Relaxed structures: AgNbO3

The crystal structure of AgNbO3 was changed from Cmcm to Pm-3m or P4/mbm. The composition was held, and the atoms and the lattice relaxed within each structure's symmetry.

AgNbO3 (Cmcm), unstable to distortion according to a learned potential, relaxed in PBEsol (GPAW):
{"group": "Cmcm", "cell": {"a": 7.738, "b": 7.819, "c": 7.839}, "sites": [["Ag", "4c", 0, 0.0071, 0.25], ["Ag", "4c", 0, 0.4954, 0.75], ["Nb", "8d", 0.25, 0.25, 0], ["O", "8e", 0.2024, 0.5, 0], ["O", "8f", 0, 0.2056, 0.5381], ["O", "8g", 0.2115, 0.2413, 0.25]]}
